Relaxed structures: CoCu4Al2

The amount of Fe in CoCu4Al2 was varied, by putting it in place of one Cu atom (next to 12 Cu) in cells of 28 and 7 atoms. In each cell the atoms and the lattice relaxed.

CoCu4Al2 (R-3m), spin-polarized, relaxed in r2SCAN:
{"group": "R-3m", "cell": {"a": 2.64, "c": 42.531}, "sites": [["Al", "6c", 0, 0, 0.2868], ["Co", "3a", 0, 0, 0], ["Cu", "6c", 0, 0, 0.1431], ["Cu", "6c", 0, 0, 0.4289]]}

Fe substituting for Cu (next to 12 Cu) in CoCu4Al2 (R-3m), 6.25% Fe, spin-polarized, relaxed in r2SCAN:
{"group": "R3m", "cell": {"a": 5.293, "c": 42.53}, "sites": [["Al", "3a", 0, 0, 0.2872], ["Al", "3a", 0, 0, 0.7135], ["Al", "9b", 0.0001, 0.5001, 0.7131], ["Al", "9b", 0.0004, 0.5002, 0.2867], ["Co", "3a", 0, 0, 0.9998], ["Co", "9b", 0.1675, 0.3349, 0.3334], ["Cu", "3a", 0, 0, 0.1432], ["Cu", "3a", 0, 0, 0.4286], ["Cu", "3a", 0, 0, 0.571], ["Cu", "9b", 0.0003, 0.5001, 0.857], ["Cu", "9b", 0.0016, 0.5008, 0.1429], ["Cu", "9b", 0.167, 0.334, 0.7623], ["Cu", "9b", 0.1671, 0.3341, 0.9046], ["Fe", "3a", 0, 0, 0.8567]]}

Fe substituting for Cu (next to 12 Cu) in CoCu4Al2 (R-3m), 6.25% Fe, spin-polarized, relaxed in PBEsol:
{"group": "R3m", "cell": {"a": 5.283, "c": 41.972}, "sites": [["Al", "3a", 0, 0, 0.2883], ["Al", "3a", 0, 0, 0.7123], ["Al", "9b", 0.0002, 0.5001, 0.7119], ["Al", "9b", 0.0005, 0.5002, 0.288], ["Co", "3a", 0, 0, 0.9998], ["Co", "9b", 0.1673, 0.3346, 0.3334], ["Cu", "3a", 0, 0, 0.1431], ["Cu", "3a", 0, 0, 0.4283], ["Cu", "3a", 0, 0, 0.5714], ["Cu", "9b", 0.0003, 0.5002, 0.857], ["Cu", "9b", 0.0005, 0.5002, 0.5715], ["Cu", "9b", 0.1667, 0.3333, 0.4763], ["Cu", "9b", 0.167, 0.334, 0.7619], ["Fe", "3a", 0, 0, 0.8568]]}

Fe substituting for Cu (next to 12 Cu) in CoCu4Al2 (R-3m), 25% Fe, spin-polarized, relaxed in r2SCAN:
7
Lattice="1.3172 2.2815 0 -1.3172 2.2815 0 0 -1.521 14.3682" pbc="T T T"
Co 0 0 0.012
Al 0 3.042 1.998
Cu 0 1.521 4.088
Cu 0 0 6.125
Fe 0 3.042 8.194
Cu 0 1.521 10.294
Al 0 0 12.394

Fe substituting for Cu (next to 12 Cu) in CoCu4Al2 (R-3m), 25% Fe, spin-polarized, relaxed in PBEsol:
7
Lattice="1.3106 2.27 0 -1.3106 2.27 0 0 -1.5133 14.1553" pbc="T T T"
Co 0 0 0.006
Al 0 3.027 1.921
Cu 0 1.513 4.023
Cu 0 0 6.051
Fe 0 3.027 8.079
Cu 0 1.513 10.136
Al 0 0 12.25
